Relaxed structures: Mn4Pd8MgInBi2

In Mn4Pd8MgInBi2, every In atom was replaced by Zn or Ga. Each began in the structure of Mn4Pd8MgInBi2, and the atoms and the lattice relaxed within its symmetry.

Mn4Pd8MgInBi2 (C2/m), spin-polarized, relaxed in HSE06:
{"group": "C2/m", "cell": {"a": 15.311, "b": 4.573, "c": 7.919, "beta": 100.13}, "sites": [["Bi", "4i", 0.2496, 0.5, 0.2457], ["In", "2d", 0, 0.5, 0.5], ["Mg", "2a", 0, 0, 0], ["Mn", "4i", 0.1218, 0.5, 0.8736], ["Mn", "4i", 0.122, 0, 0.3746], ["Pd", "4i", 0.0575, 0.5, 0.1837], ["Pd", "4i", 0.0576, 0, 0.6894], ["Pd", "4i", 0.1769, 0, 0.0603], ["Pd", "4i", 0.1841, 0.5, 0.5597]]}

Mn4Pd8MgInBi2 (C2/m), spin-polarized, relaxed in HISS:
{"group": "C2/m", "cell": {"a": 15.302, "b": 4.583, "c": 7.922, "beta": 100.25}, "sites": [["Bi", "4i", 0.2495, 0.5, 0.246], ["In", "2d", 0, 0.5, 0.5], ["Mg", "2a", 0, 0, 0], ["Mn", "4i", 0.1223, 0.5, 0.8735], ["Mn", "4i", 0.1224, 0, 0.3752], ["Pd", "4i", 0.0576, 0, 0.6886], ["Pd", "4i", 0.0578, 0.5, 0.1845], ["Pd", "4i", 0.1778, 0, 0.0606], ["Pd", "4i", 0.1844, 0.5, 0.5601]]}

Mn4Pd8MgZnBi2 (C2/m), spin-polarized, relaxed in r2SCAN:
{"group": "C2/m", "cell": {"a": 15.419, "b": 4.443, "c": 7.776, "beta": 99.02}, "sites": [["Bi", "4i", 0.2497, 0, 0.7461], ["Mg", "2a", 0, 0, 0], ["Mn", "4i", 0.1168, 0.5, 0.8732], ["Mn", "4i", 0.1183, 0, 0.3725], ["Pd", "4i", 0.0549, 0, 0.6814], ["Pd", "4i", 0.0569, 0.5, 0.1905], ["Pd", "4i", 0.1678, 0.5, 0.5583], ["Pd", "4i", 0.1743, 0, 0.0566], ["Zn", "2d", 0, 0.5, 0.5]]}

Mn4Pd8MgZnBi2 (C2/m), spin-polarized, relaxed in HSE06:
{"group": "C2/m", "cell": {"a": 15.295, "b": 4.509, "c": 7.841, "beta": 99.63}, "sites": [["Bi", "4i", 0.2499, 0, 0.7474], ["Mg", "2a", 0, 0, 0], ["Mn", "4i", 0.1197, 0.5, 0.8735], ["Mn", "4i", 0.1211, 0, 0.3739], ["Pd", "4i", 0.0557, 0, 0.6819], ["Pd", "4i", 0.0571, 0.5, 0.1901], ["Pd", "4i", 0.1731, 0.5, 0.5596], ["Pd", "4i", 0.1786, 0, 0.0587], ["Zn", "2d", 0, 0.5, 0.5]]}

Mn4Pd8MgZnBi2 (C2/m), spin-polarized, relaxed in HISS:
{"group": "C2/m", "cell": {"a": 15.249, "b": 4.529, "c": 7.851, "beta": 99.88}, "sites": [["Bi", "4i", 0.2499, 0, 0.748], ["Mg", "2a", 0, 0, 0], ["Mn", "4i", 0.1204, 0.5, 0.8732], ["Mn", "4i", 0.122, 0, 0.3745], ["Pd", "4i", 0.0559, 0, 0.6816], ["Pd", "4i", 0.0573, 0.5, 0.1904], ["Pd", "4i", 0.1746, 0.5, 0.5595], ["Pd", "4i", 0.1798, 0, 0.059], ["Zn", "2d", 0, 0.5, 0.5]]}

Mn4Pd8MgGaBi2 (C2/m), spin-polarized, relaxed in r2SCAN:
{"group": "C2/m", "cell": {"a": 15.473, "b": 4.451, "c": 7.774, "beta": 98.97}, "sites": [["Bi", "4i", 0.2499, 0, 0.7439], ["Ga", "2d", 0, 0.5, 0.5], ["Mg", "2a", 0, 0, 0], ["Mn", "4i", 0.1174, 0.5, 0.8768], ["Mn", "4i", 0.1197, 0, 0.3706], ["Pd", "4i", 0.0542, 0, 0.6795], ["Pd", "4i", 0.0558, 0.5, 0.1928], ["Pd", "4i", 0.1643, 0.5, 0.5595], ["Pd", "4i", 0.1746, 0, 0.0555]]}

Mn4Pd8MgGaBi2 (C2/m), spin-polarized, relaxed in HSE06:
{"group": "C2/m", "cell": {"a": 15.297, "b": 4.519, "c": 7.846, "beta": 99.63}, "sites": [["Bi", "4i", 0.2498, 0.5, 0.2555], ["Ga", "2d", 0, 0.5, 0.5], ["Mg", "2a", 0, 0, 0], ["Mn", "4i", 0.1208, 0.5, 0.8779], ["Mn", "4i", 0.1227, 0, 0.3719], ["Pd", "4i", 0.0546, 0, 0.6785], ["Pd", "4i", 0.0555, 0.5, 0.1939], ["Pd", "4i", 0.1685, 0.5, 0.5604], ["Pd", "4i", 0.1802, 0, 0.0581]]}

Mn4Pd8MgGaBi2 (C2/m), spin-polarized, relaxed in HISS:
{"group": "C2/m", "cell": {"a": 15.261, "b": 4.533, "c": 7.854, "beta": 99.79}, "sites": [["Bi", "4i", 0.2497, 0.5, 0.2552], ["Ga", "2d", 0, 0.5, 0.5], ["Mg", "2a", 0, 0, 0], ["Mn", "4i", 0.1214, 0.5, 0.8779], ["Mn", "4i", 0.1235, 0, 0.3727], ["Pd", "4i", 0.0546, 0, 0.6781], ["Pd", "4i", 0.0555, 0.5, 0.1949], ["Pd", "4i", 0.1693, 0.5, 0.5608], ["Pd", "4i", 0.1813, 0, 0.0586]]}
